Relaxed structures: C7H5NS5

A uniaxial stress strained C7H5NS5 along [100]. Positive strain is tensile. The atoms and the rest of the lattice relaxed, so that the only stress is the imposed one.

C7H5NS5 (P-1), relaxed in r2SCAN+D3(BJ):
{"group": "P-1", "cell": {"a": 4.0, "b": 10.29, "c": 12.062, "alpha": 85.52, "beta": 88.07, "gamma": 85.99}, "sites": [["C", "2i", 0.0371, 0.9199, 0.3066], ["C", "2i", 0.0438, 0.2933, 0.763], ["C", "2i", 0.0742, 0.1551, 0.7724], ["C", "2i", 0.1142, 0.6448, 0.334], ["C", "2i", 0.1741, 0.3595, 0.8535], ["C", "2i", 0.1897, 0.8582, 0.4014], ["C", "2i", 0.2251, 0.7243, 0.4135], ["H", "2i", 0.0498, 0.4424, 0.2734], ["H", "2i", 0.1932, 0.1045, 0.844], ["H", "2i", 0.2811, 0.9153, 0.4643], ["H", "2i", 0.343, 0.6761, 0.4867], ["H", "2i", 0.4498, 0.3554, 0.0183], ["N", "2i", 0.0028, 0.9414, 0.7064], ["S", "2i", 0.1745, 0.5195, 0.8638], ["S", "2i", 0.1935, 0.4794, 0.3687], ["S", "2i", 0.2919, 0.1546, 0.3338], ["S", "2i", 0.3178, 0.8593, 0.7801], ["S", "2i", 0.3472, 0.2564, 0.9634]]}

C7H5NS5 (P-1), -0.5% uniaxial strain along [100], relaxed in r2SCAN+D3(BJ):
{"group": "P-1", "cell": {"a": 3.981, "b": 10.285, "c": 12.081, "alpha": 85.39, "beta": 88.26, "gamma": 86.73}, "sites": [["C", "2i", 0.037, 0.9209, 0.3071], ["C", "2i", 0.0429, 0.2926, 0.7626], ["C", "2i", 0.0736, 0.1545, 0.772], ["C", "2i", 0.1149, 0.646, 0.3345], ["C", "2i", 0.1725, 0.3593, 0.8533], ["C", "2i", 0.189, 0.8596, 0.4022], ["C", "2i", 0.2249, 0.7259, 0.4143], ["H", "2i", 0.0529, 0.4433, 0.2737], ["H", "2i", 0.1922, 0.1043, 0.8439], ["H", "2i", 0.2797, 0.9171, 0.4652], ["H", "2i", 0.3426, 0.6781, 0.4875], ["H", "2i", 0.4495, 0.3563, 0.0181], ["N", "2i", 0.0024, 0.9406, 0.706], ["S", "2i", 0.1711, 0.5193, 0.8638], ["S", "2i", 0.1955, 0.4808, 0.3692], ["S", "2i", 0.2963, 0.1564, 0.333], ["S", "2i", 0.3152, 0.8593, 0.7809], ["S", "2i", 0.3468, 0.2568, 0.9631]]}

C7H5NS5 (P-1), -0.5% uniaxial strain along [100], relaxed in rVV10:
{"group": "P-1", "cell": {"a": 4.038, "b": 10.299, "c": 11.924, "alpha": 84.88, "beta": 87.02, "gamma": 86.38}, "sites": [["C", "2i", 0.0375, 0.2927, 0.7652], ["C", "2i", 0.0533, 0.9202, 0.3053], ["C", "2i", 0.0618, 0.1537, 0.7745], ["C", "2i", 0.119, 0.6434, 0.3325], ["C", "2i", 0.1722, 0.3573, 0.8563], ["C", "2i", 0.204, 0.8562, 0.4008], ["C", "2i", 0.2343, 0.7215, 0.4127], ["H", "2i", 0.0475, 0.4387, 0.2736], ["H", "2i", 0.1798, 0.1013, 0.8465], ["H", "2i", 0.2985, 0.9122, 0.4644], ["H", "2i", 0.3515, 0.6718, 0.4863], ["H", "2i", 0.4468, 0.3501, 0.0231], ["N", "2i", 0.0183, 0.0597, 0.2927], ["S", "2i", 0.1854, 0.518, 0.8656], ["S", "2i", 0.1934, 0.476, 0.3683], ["S", "2i", 0.2906, 0.8553, 0.7827], ["S", "2i", 0.3116, 0.1553, 0.3362], ["S", "2i", 0.3363, 0.251, 0.9688]]}

C7H5NS5 (P-1), -1% uniaxial strain along [100], relaxed in r2SCAN+D3(BJ):
{"group": "P-1", "cell": {"a": 3.962, "b": 10.283, "c": 12.107, "alpha": 85.22, "beta": 88.43, "gamma": 87.33}, "sites": [["C", "2i", 0.0366, 0.9213, 0.3074], ["C", "2i", 0.0419, 0.2923, 0.7624], ["C", "2i", 0.0727, 0.1542, 0.7719], ["C", "2i", 0.1154, 0.6467, 0.3349], ["C", "2i", 0.1708, 0.3592, 0.8532], ["C", "2i", 0.1877, 0.8604, 0.4027], ["C", "2i", 0.2241, 0.7268, 0.4148], ["H", "2i", 0.0559, 0.4438, 0.2739], ["H", "2i", 0.1903, 0.1042, 0.844], ["H", "2i", 0.2773, 0.9181, 0.4659], ["H", "2i", 0.3413, 0.6792, 0.4882], ["H", "2i", 0.4486, 0.3569, 0.018], ["N", "2i", 0.0028, 0.9402, 0.7057], ["S", "2i", 0.168, 0.5193, 0.8638], ["S", "2i", 0.197, 0.4817, 0.3696], ["S", "2i", 0.2993, 0.1576, 0.3321], ["S", "2i", 0.314, 0.8597, 0.7817], ["S", "2i", 0.3463, 0.2572, 0.9629]]}

C7H5NS5 (P-1), -1% uniaxial strain along [100], relaxed in rVV10:
{"group": "P-1", "cell": {"a": 4.018, "b": 10.302, "c": 11.957, "alpha": 84.85, "beta": 87.26, "gamma": 86.7}, "sites": [["C", "2i", 0.0371, 0.2927, 0.7648], ["C", "2i", 0.0513, 0.9205, 0.3058], ["C", "2i", 0.0626, 0.1538, 0.7741], ["C", "2i", 0.1196, 0.644, 0.3331], ["C", "2i", 0.1709, 0.3578, 0.8559], ["C", "2i", 0.2023, 0.8571, 0.4014], ["C", "2i", 0.2337, 0.7225, 0.4133], ["H", "2i", 0.0512, 0.439, 0.2742], ["H", "2i", 0.1807, 0.1018, 0.8463], ["H", "2i", 0.2959, 0.9134, 0.465], ["H", "2i", 0.3512, 0.6731, 0.487], ["H", "2i", 0.447, 0.3515, 0.0226], ["N", "2i", 0.0152, 0.0599, 0.2931], ["S", "2i", 0.1816, 0.5186, 0.8653], ["S", "2i", 0.1955, 0.4769, 0.369], ["S", "2i", 0.2933, 0.856, 0.7833], ["S", "2i", 0.311, 0.1562, 0.3354], ["S", "2i", 0.337, 0.2521, 0.9683]]}

C7H5NS5 (P-1), -1.5% uniaxial strain along [100], relaxed in r2SCAN+D3(BJ):
{"group": "P-1", "cell": {"a": 3.942, "b": 10.281, "c": 12.139, "alpha": 85.11, "beta": 88.61, "gamma": 87.86}, "sites": [["C", "2i", 0.0359, 0.9218, 0.3076], ["C", "2i", 0.0415, 0.292, 0.7623], ["C", "2i", 0.0727, 0.154, 0.7718], ["C", "2i", 0.1155, 0.6473, 0.3351], ["C", "2i", 0.1697, 0.3592, 0.8532], ["C", "2i", 0.1867, 0.8612, 0.4029], ["C", "2i", 0.2235, 0.7276, 0.415], ["H", "2i", 0.0577, 0.4443, 0.274], ["H", "2i", 0.1898, 0.1042, 0.8439], ["H", "2i", 0.2757, 0.919, 0.4662], ["H", "2i", 0.3405, 0.6802, 0.4884], ["H", "2i", 0.4487, 0.3575, 0.0179], ["N", "2i", 0.0033, 0.9399, 0.7054], ["S", "2i", 0.1655, 0.5192, 0.8639], ["S", "2i", 0.1979, 0.4825, 0.3698], ["S", "2i", 0.3019, 0.1586, 0.3313], ["S", "2i", 0.3133, 0.8599, 0.7822], ["S", "2i", 0.3463, 0.2576, 0.9627]]}

C7H5NS5 (P-1), -1.5% uniaxial strain along [100], relaxed in rVV10:
{"group": "P-1", "cell": {"a": 3.997, "b": 10.302, "c": 11.99, "alpha": 84.8, "beta": 87.42, "gamma": 86.94}, "sites": [["C", "2i", 0.0368, 0.2926, 0.7646], ["C", "2i", 0.0504, 0.9207, 0.3059], ["C", "2i", 0.0627, 0.1537, 0.774], ["C", "2i", 0.1197, 0.6443, 0.3332], ["C", "2i", 0.1701, 0.3579, 0.8558], ["C", "2i", 0.2013, 0.8575, 0.4016], ["C", "2i", 0.2332, 0.7229, 0.4135], ["H", "2i", 0.0525, 0.4392, 0.2744], ["H", "2i", 0.1806, 0.1019, 0.8463], ["H", "2i", 0.2944, 0.9139, 0.4653], ["H", "2i", 0.3506, 0.6737, 0.4872], ["H", "2i", 0.4469, 0.3519, 0.0224], ["N", "2i", 0.0137, 0.06, 0.2933], ["S", "2i", 0.1795, 0.5187, 0.8654], ["S", "2i", 0.196, 0.4773, 0.3693], ["S", "2i", 0.2945, 0.8562, 0.7837], ["S", "2i", 0.3112, 0.1569, 0.3351], ["S", "2i", 0.3371, 0.2524, 0.968]]}

C7H5NS5 (P-1), -1.5% uniaxial strain along [100], other dimensions held, relaxed in r2SCAN+D3(BJ):
{"group": "P-1", "cell": {"a": 3.94, "b": 10.285, "c": 12.058, "alpha": 85.34, "beta": 87.65, "gamma": 85.77}, "sites": [["C", "2i", 0.0405, 0.2921, 0.7637], ["C", "2i", 0.0408, 0.9208, 0.306], ["C", "2i", 0.0698, 0.1537, 0.7733], ["C", "2i", 0.116, 0.6454, 0.3337], ["C", "2i", 0.1709, 0.3578, 0.8543], ["C", "2i", 0.1924, 0.8584, 0.4011], ["C", "2i", 0.2271, 0.7244, 0.4133], ["H", "2i", 0.0482, 0.4434, 0.2733], ["H", "2i", 0.1879, 0.1026, 0.8452], ["H", "2i", 0.2837, 0.9152, 0.4641], ["H", "2i", 0.3444, 0.6757, 0.4866], ["H", "2i", 0.445, 0.3529, 0.0195], ["N", "2i", 0.0003, 0.0595, 0.2931], ["S", "2i", 0.1751, 0.5178, 0.864], ["S", "2i", 0.1932, 0.4796, 0.3686], ["S", "2i", 0.2931, 0.1557, 0.3347], ["S", "2i", 0.3151, 0.8573, 0.7809], ["S", "2i", 0.3403, 0.2541, 0.965]]}

C7H5NS5 (P-1), -1.5% uniaxial strain along [100], other dimensions held, relaxed in rVV10:
{"group": "P-1", "cell": {"a": 3.997, "b": 10.306, "c": 11.9, "alpha": 85.29, "beta": 86.86, "gamma": 85.07}, "sites": [["C", "2i", 0.0386, 0.293, 0.7655], ["C", "2i", 0.0535, 0.9197, 0.3046], ["C", "2i", 0.0625, 0.1541, 0.7752], ["C", "2i", 0.1183, 0.6428, 0.3326], ["C", "2i", 0.1745, 0.3574, 0.8566], ["C", "2i", 0.2048, 0.8555, 0.4004], ["C", "2i", 0.2345, 0.7207, 0.4127], ["H", "2i", 0.0439, 0.4385, 0.2738], ["H", "2i", 0.181, 0.1014, 0.8476], ["H", "2i", 0.3003, 0.9114, 0.4639], ["H", "2i", 0.3522, 0.6708, 0.4866], ["H", "2i", 0.4518, 0.3496, 0.0234], ["N", "2i", 0.0172, 0.0592, 0.2914], ["S", "2i", 0.1883, 0.518, 0.8655], ["S", "2i", 0.192, 0.4752, 0.3686], ["S", "2i", 0.2976, 0.8545, 0.7828], ["S", "2i", 0.304, 0.1542, 0.3378], ["S", "2i", 0.3396, 0.2509, 0.9695]]}
